Computed properties of Ti3CoNi2GeSi2 (Pm)

Ti3CoNi2GeSi2 was derived from Ti3Co3GeSi2 (P-6; itself made from TiCoSi by substitution) by replacing 66.7% of the Co by Ni in an ordered pattern.

The geometry is from PBEsol (Quantum ESPRESSO, 45 Ry cutoff) under symmetry constraints. Single-point runs followed with r2SCAN (VASP). Values from the machine-learned potential MACE-MPA-0 and PBE (VASP) follow a separate relaxation.

Computing times, on virtual CPUs of a shared server
Method | k-points | One run
PBEsol (Quantum ESPRESSO) | 6×6×9 | 2.5 min on 8 CPUs
PBE (VASP) | 6×6×9 | not given
r2SCAN (VASP) | 6×6×9 | not given
MACE-MPA-0 | n/a | under 1 s on 1 CPU
One run is the wall time to compute the 9-atom cell from scratch, at fixed geometry with those k-points, plus any analysis of its bands, orbitals and charges, which differs between methods.

The density of states is a broadened average over interpolated bands, and can be 20% or more from the value at the Fermi level itself. The properties listed below are for a state with no moment on Co or Ni.

Formation energy (eV/atom): PBEsol gives −0.807, MACE-MPA-0 gives −0.748, PBE gives −0.743
Volume per atom (Å³): PBEsol gives 12.92, MACE-MPA-0 gives 13.39, PBE gives 13.41
Bulk modulus (GPa): MACE-MPA-0 gives 175
Density of states within 0.4 eV of E_F (states/eV per atom): PBEsol gives 0.73, r2SCAN gives 0.65, PBE gives 0.77

It has no band gap in PBEsol, and the states at the Fermi level are mainly Ti d and Ni d.

At 0 K, MACE-MPA-0 finds it unstable, with imaginary vibration in a supercell of 72 atoms (down to 68i cm⁻¹). Its PBEsol energy of mixing from Ti3Co3GeSi2 and Ti3Ni3GeSi2 in the P-6 structure is +4 meV/atom.

The crystal is monoclinic (Pm). Its primitive cell in POSCAR format:
Ti3CoNi2GeSi2
1.0
3.0716 -5.2584 0
-6.0871 0.0324 0
0 0 -3.6451
Si Ti Ni Co Ge
2 3 2 1 1
Direct
0.3342 0.6674 0
0.6619 0.3292 0.5
0.0997 0.7606 0.5
0.6621 0.91 0.5
0.2473 0.3384 0.5
0.6569 0.57 0
0.9114 0.341 0
0.4253 0.0826 0
0.0013 0.0008 0